Relaxed structures: Al5Ga3Te4Se4

One point defect at a time was put into a sheet of Al5Ga3Te4Se4: Al-on-Ga antisite (next to 1 Al and 3 Se); Ga-on-Se antisite (site 1 of 3); Se vacancy (site 2 of 3). The perfect cell has 32 atoms. Its lattice was held, and the atoms relaxed.

A neutral Al-on-Ga antisite (next to 1 Al and 3 Se) in a sheet of Al5Ga3Te4Se4, 32-atom cell, relaxed in PBEsol (GPAW):
32
Lattice="0 13.5066 0 -7.7951 0 0 0 0 17.9957" pbc="T T F"
Se -3.898 2.257 6.518
Se 0 2.251 6.525
Se -5.846 5.623 6.497
Se -1.949 5.623 6.497
Se -3.898 9.006 6.523
Se -5.853 12.379 6.515
Se -1.942 12.379 6.515
Se 0 9.009 6.553
Al -5.841 1.11 7.572
Al -1.954 1.11 7.572
Al -3.898 4.515 7.617
Al 0 4.513 7.617
Al -5.847 7.863 7.577
Al -1.948 7.863 7.577
Al -3.898 11.279 7.605
Ga 0 11.275 7.748
Ga -5.846 1.145 10.069
Ga -1.949 1.145 10.069
Ga -5.827 7.865 10.073
Ga -1.968 7.865 10.073
Al -3.898 4.504 10.177
Al 0 4.505 10.177
Al -3.898 11.238 10.161
Al 0 11.256 10.251
Te -3.898 2.232 11.474
Te 0 2.231 11.473
Te -5.845 5.646 11.512
Te -1.95 5.646 11.512
Te -3.898 8.982 11.484
Te 0 8.958 11.458
Te -5.828 12.416 11.499
Te -1.967 12.416 11.499

A neutral Ga-on-Se antisite (site 1 of 3) in a sheet of Al5Ga3Te4Se4, 32-atom cell, spin-polarized, relaxed in PBEsol (GPAW):
32
Lattice="0 13.5066 0 -7.7951 0 0 0 0 17.9957" pbc="T T F"
Se -3.898 2.276 6.351
Se -5.765 5.686 6.417
Se -2.03 5.686 6.417
Se -5.815 12.259 6.431
Se -1.98 12.259 6.431
Se -3.898 9.003 6.538
Se 0 8.992 6.592
Al -5.613 0.947 7.499
Al -2.182 0.947 7.499
Al 0 4.86 7.548
Al -5.826 7.844 7.573
Al -1.969 7.844 7.573
Al -3.898 11.233 7.611
Ga -3.898 4.482 7.682
Ga 0 11.287 7.714
Ga 0 2.311 7.763
Ga -5.529 0.988 9.993
Ga -2.266 0.988 9.993
Al 0 4.861 10.075
Ga -5.8 7.863 10.07
Ga -1.995 7.863 10.07
Al -3.898 4.476 10.221
Al -3.898 11.252 10.183
Al 0 11.281 10.223
Te 0 2.268 10.7
Te 0 8.965 11.417
Te -3.898 8.998 11.508
Te -3.898 2.278 11.634
Te -5.805 5.66 11.57
Te -1.99 5.66 11.57
Te -5.843 12.394 11.561
Te -1.952 12.394 11.561

A neutral Se vacancy (site 2 of 3) in a sheet of Al5Ga3Te4Se4, 32-atom cell, relaxed in PBEsol (GPAW):
31
Lattice="0 13.5066 0 -7.7951 0 0 0 0 17.9957" pbc="T T F"
Se -5.868 5.726 6.303
Se -4.078 9.017 6.505
Se -5.862 12.355 6.489
Se -1.957 12.429 6.498
Se -7.604 2.303 6.574
Se -3.761 2.428 6.636
Se -0.246 8.893 6.62
Al -5.669 1.096 7.526
Al -1.866 1.19 7.564
Ga -3.699 5.121 7.613
Al -2.285 7.725 7.602
Al -6.02 7.834 7.55
Al -3.919 11.292 7.577
Ga -0.075 11.262 7.713
Al -6.785 4.227 7.943
Ga -5.821 1.081 10.026
Ga -1.891 1.15 10.048
Al -4.216 4.482 10.075
Ga -5.898 7.783 10.068
Ga -2.1 7.825 10.08
Al -3.909 11.221 10.131
Al -0.044 11.237 10.218
Al -7.685 4.497 10.322
Te -2.071 5.517 11.323
Te -3.891 2.239 11.389
Te -0.098 8.917 11.39
Te -7.735 2.173 11.503
Te -4.001 8.976 11.48
Te -5.856 12.36 11.476
Te -1.995 12.416 11.483
Te -5.859 5.71 11.746
